Relaxed structures: PdTe2

The outermost plane of Te on both faces of a (10-10) film of PdTe2 was replaced by P, Cl or I. The film has 9 atoms in its cell. They relaxed, at the in-plane lattice that an earlier step gave it.

A (10-10) film of PdTe2, about 11 Å thick, with P for the outermost Te, relaxed in PBE (VASP):
9
Lattice="4.1028 0 0 0 5.2139 0 0 0 22.2884" pbc="T T F"
P 0 1.537 7.013
Pd 2.051 0.429 7.604
Te 0 3.895 8.231
Te 2.051 1.389 10.146
Pd 0 0 11.144
Te 2.051 3.825 12.143
Te 0 1.319 14.057
Pd 2.051 4.785 14.684
P 0 3.677 15.276

A (10-10) film of PdTe2, about 11 Å thick, with Cl for the outermost Te, relaxed in PBE (VASP):
9
Lattice="4.1028 0 0 0 5.2139 0 0 0 22.2884" pbc="T T F"
Cl 0 0.945 6.538
Pd 2.051 5.183 7.659
Te 0 3.946 8.781
Te 2.051 1.481 10.102
Pd 0 0 11.144
Te 2.051 3.733 12.186
Te 0 1.268 13.507
Pd 2.051 0.031 14.63
Cl 0 4.269 15.75

A (10-10) film of PdTe2, about 11 Å thick, with I for the outermost Te, relaxed in PBE (VASP):
9
Lattice="4.1028 0 0 0 5.2139 0 0 0 22.2884" pbc="T T F"
I 0 1.022 6.154
Pd 2.051 5.182 7.589
Te 0 3.961 8.766
Te 2.051 1.483 10.116
Pd 0 0 11.144
Te 2.051 3.731 12.172
Te 0 1.253 13.523
Pd 2.051 0.032 14.699
I 0 4.192 16.135
